Relaxed structures: InGaAsSb

In InGaAsSb, one Sb atom in 8 was replaced by Se, Te or Bi. All runs used one cell of 32 atoms, in which the atoms and the lattice relaxed.

Se substituting for Sb in InGaAsSb (P2221), 1 in 8, relaxed in r2SCAN:
32
Lattice="6.1313 6.094 6.0736 -6.1313 6.094 6.0736 6.1313 -6.146 6.1259" pbc="T T T"
In -0.014 1.401 1.534
Sb 1.649 3.047 3.037
Ga 3.071 1.401 4.569
Sb 4.519 -3.105 6.093
As 1.675 -0.007 6.124
Sb 4.473 3.02 6.117
Sb -1.613 3.053 6.106
As 1.633 6.093 6.08
Ga 3.074 -1.466 7.618
In 0.021 1.408 7.646
In 6.14 1.378 7.608
Ga -3.076 4.669 7.6
Ga 3.035 4.668 7.617
In -0.022 7.525 7.578
As 4.463 -0.025 9.125
Se 1.654 3.021 9.137
Sb 7.782 3.021 9.137
As -1.635 6.069 9.108
As 4.463 6.067 9.148
Sb 1.647 9.141 9.11
In 0.021 4.634 10.627
In 6.117 -1.453 10.665
Ga 3.035 1.374 10.656
Ga 9.186 1.373 10.673
In 6.14 4.664 10.665
Ga 3.074 7.508 10.655
As 1.675 6.049 12.149
As 1.633 -0.051 12.193
Sb 4.473 3.022 12.156
Ga 3.071 4.641 13.704
As 4.497 6.067 15.239
In 6.109 4.611 16.769

Se substituting for Sb in InGaAsSb (P2221), 1 in 8, relaxed in PBEsol:
32
Lattice="6.1051 6.0736 6.052 -6.1051 6.0736 6.052 6.1051 -6.1222 6.1008" pbc="T T T"
In -0.016 1.398 1.53
Sb 1.644 3.037 3.026
Ga 3.059 1.393 4.551
Sb 4.496 -3.093 6.071
As 1.665 -0.005 6.1
Sb -1.609 3.044 6.082
Sb 4.453 3.008 6.093
As 1.623 6.069 6.061
Ga 3.06 -1.457 7.588
In 0.022 1.411 7.619
In 6.116 1.376 7.579
Ga 3.022 4.648 7.593
Ga -3.064 4.66 7.569
In -0.022 7.501 7.551
As 4.447 -0.021 9.09
Se 1.65 3.013 9.102
Sb 7.753 3.013 9.102
As -1.625 6.05 9.074
As 4.447 6.046 9.115
Sb 1.641 9.11 9.078
In 6.09 -1.446 10.623
Ga 3.022 1.377 10.612
Ga 9.146 1.365 10.636
In 0.022 4.614 10.586
In 6.116 4.649 10.626
Ga 3.06 7.482 10.617
As 1.623 -0.044 12.144
Sb 4.453 3.017 12.112
As 1.665 6.03 12.105
Ga 3.059 4.632 13.654
As 4.48 6.049 15.183
In 6.083 4.597 16.706

Te substituting for Sb in InGaAsSb (P2221), 1 in 8, relaxed in r2SCAN:
32
Lattice="6.1617 6.1217 6.1077 -6.1617 6.1217 6.1077 6.1617 -6.1607 6.1469" pbc="T T T"
In 0.002 1.422 1.536
Sb 1.656 3.061 3.054
Ga 3.073 1.419 4.59
Sb 4.52 -3.109 6.136
As 1.678 -0.024 6.131
Sb 4.513 3.038 6.126
Sb -1.641 3.07 6.119
As -4.516 6.101 6.12
In -0.053 1.341 7.608
Ga 3.126 4.765 7.585
In -0.008 7.56 7.632
Ga 3.08 -1.466 7.661
In 6.167 1.403 7.659
Ga -3.087 4.683 7.652
As 4.506 -0.039 9.175
Te 1.656 3.041 9.181
Sb 7.819 3.041 9.181
As -1.663 6.124 9.155
As 4.506 6.121 9.188
Sb 1.654 9.183 9.162
In 6.163 -1.461 10.719
Ga 9.236 1.4 10.71
In 6.167 4.68 10.704
Ga 3.08 7.549 10.701
Ga 3.126 1.318 10.778
In -0.053 4.741 10.755
As 7.807 -0.018 12.242
Sb 4.513 3.045 12.236
As 1.678 6.106 12.231
Ga 3.073 4.663 13.772
As 4.499 6.081 15.315
In 6.154 4.645 16.838

Te substituting for Sb in InGaAsSb (P2221), 1 in 8, relaxed in PBEsol:
32
Lattice="6.1334 6.1035 6.0879 -6.1334 6.1035 6.0879 6.1334 -6.1351 6.1197" pbc="T T T"
In 0.001 1.419 1.532
Sb 1.65 3.052 3.044
Ga 3.06 1.412 4.572
Sb 4.496 -3.095 6.111
As 1.667 -0.02 6.107
Sb 4.488 3.028 6.104
Sb -1.637 3.064 6.097
As -4.501 6.083 6.1
Ga 3.066 -1.454 7.63
In -0.05 1.348 7.582
In 6.14 1.404 7.63
Ga -3.073 4.675 7.624
Ga 3.111 4.751 7.561
In -0.009 7.541 7.606
As 4.488 -0.033 9.138
Te 1.653 3.036 9.148
Sb 7.785 3.036 9.148
As -1.652 6.108 9.123
Sb 1.648 9.155 9.132
As 4.488 6.104 9.158
In 6.135 -1.451 10.675
Ga 3.111 1.321 10.735
Ga 9.194 1.397 10.671
In -0.05 4.724 10.713
In 6.14 4.667 10.666
Ga 3.066 7.525 10.666
As 7.765 -0.011 12.195
Sb 4.488 3.044 12.191
As 1.667 6.092 12.189
Ga 3.06 4.659 13.723
As 4.481 6.068 15.261
In 6.125 4.635 16.777

Bi substituting for Sb in InGaAsSb (P2221), 1 in 8, relaxed in r2SCAN:
32
Lattice="6.1671 6.1253 6.1062 -6.1671 6.1253 6.1062 6.1671 -6.1316 6.1125" pbc="T T T"
In 0.006 1.434 1.525
Sb 1.653 3.063 3.053
Ga 3.076 1.427 4.581
Sb 4.513 -3.07 6.112
As 1.663 -0.013 6.102
Sb -1.654 3.063 6.106
Sb 4.521 3.06 6.102
As -4.506 6.11 6.118
Ga 3.081 -1.436 7.637
In -0.027 1.392 7.615
In 6.164 1.427 7.642
Ga -3.086 4.692 7.642
Ga 3.112 4.74 7.6
In 0.001 7.555 7.638
As 4.514 -0.019 9.164
Bi 1.659 3.06 9.163
Sb 7.817 3.06 9.163
As -1.673 6.134 9.16
As 4.514 6.138 9.161
Sb 1.653 9.188 9.159
In 6.173 -1.44 10.694
Ga 3.112 1.379 10.725
Ga 9.248 1.427 10.683
In -0.027 4.727 10.71
In 6.164 4.692 10.683
Ga 3.081 7.555 10.688
As 7.828 0.009 12.207
Sb 4.521 3.059 12.223
As 1.663 6.132 12.223
Ga 3.076 4.692 13.744
As 4.494 6.11 15.272
In 6.168 4.69 16.793

Bi substituting for Sb in InGaAsSb (P2221), 1 in 8, relaxed in PBEsol:
32
Lattice="6.1393 6.1047 6.0838 -6.1393 6.1047 6.0838 6.1393 -6.1117 6.0908" pbc="T T T"
In 0.006 1.431 1.52
Sb 1.648 3.052 3.042
Ga 3.061 1.419 4.565
Sb 4.491 -3.06 6.09
As 1.652 -0.014 6.08
Sb 4.499 3.049 6.079
Sb -1.648 3.053 6.085
As -4.489 6.089 6.096
Ga 3.067 -1.43 7.609
In -0.027 1.388 7.587
In 6.136 1.423 7.615
Ga -3.072 4.678 7.614
Ga 3.099 4.729 7.571
In 0.001 7.532 7.61
As 4.497 -0.021 9.131
Bi 1.656 3.049 9.129
Sb 7.783 3.049 9.129
As -1.663 6.114 9.126
As 4.497 6.118 9.128
Sb 1.648 9.157 9.126
Ga 9.207 1.419 10.644
In 6.136 4.674 10.644
Ga 3.067 7.527 10.649
In 6.146 -1.438 10.655
Ga 3.099 1.369 10.687
In -0.027 4.71 10.671
As 7.789 0.009 12.162
Sb 4.499 3.049 12.179
As 1.652 6.111 12.178
Ga 3.061 4.678 13.694
As 4.477 6.089 15.216
In 6.14 4.671 16.732
